Tl2CdCl4 (I4/mmm)

This crystal was derived from Cs2CdCl4 (I4/mmm) by replacing Cs by Tl.

Method
The geometry is from r2SCAN (VASP, 450 eV cutoff) under symmetry constraints. Single-point runs followed with the hybrid HSE06@PBE (GPAW). Values from PBEsol (VASP) and the machine-learned potential PET-OMat-S follow a separate relaxation.

Computing times, on virtual CPUs of a shared Intel Xeon server
Method | k-points | One run
r2SCAN (VASP) | 5×5×5 | not given
r2SCAN (GPAW) | 5×5×5 | 7.9 min on 8 CPUs
PBEsol (VASP) | 5×5×5 | not given
rSCAN (GPAW) | 5×5×5 | 8.4 min on 2 CPUs
HSE06@PBE (GPAW) | 3×3×3 | 3.9 min on 2 CPUs
PET-OMat-S | n/a | under 1 s on 1 CPU
One run is the wall time to compute the 7-atom cell from scratch, at fixed geometry with those k-points, plus any analysis of its bands, orbitals and charges, which differs between methods.

A machine-learned potential finds that this structure, once disturbed, distorts and gains at least 17 meV per atom. Spin-orbit coupling is left out of the properties listed below, though the crystal holds Tl.

Structure
The crystal is tetragonal (I4/mmm). Its primitive cell in extended XYZ format, in Å:
7
Lattice="0 -5.1939 0 -5.1939 0 0 2.597 -2.597 -7.875" pbc="T T T"
Cl -2.597 -2.597 -5.276
Cl 0 -5.194 -2.599
Cl 0 -2.597 0
Cl -2.597 0 0
Cd 0 0 0
Tl -2.597 -2.597 -2.21
Tl 0 -5.194 -5.665

Cd has 6 Cl at 2.60 Å.

Properties
Property | Method and value
Band gap (eV) | r2SCAN gives 3.39, HSE06@PBE gives 3.90, PBEsol gives 2.66
Formation energy (eV/atom) | r2SCAN gives −1.238, PBEsol gives −1.012, PET-OMat-S gives −1.202
Volume per atom (Å³) | r2SCAN gives 30.35, PBEsol gives 29.32, PET-OMat-S gives 31.81
Harmonic-mean electron mass (m_e) | r2SCAN gives 0.397, PBEsol gives 0.362
Harmonic-mean hole mass (m_e) | PBEsol gives 0.69
Mean electronic permittivity | PBEsol gives 4.09

In r2SCAN the gap is indirect; the valence edge is mainly Cl p; the conduction edge is mainly Cd s.

Stability
At 0 K, PBEsol finds it unstable, with imaginary vibration at the zone centre (down to 34i cm⁻¹).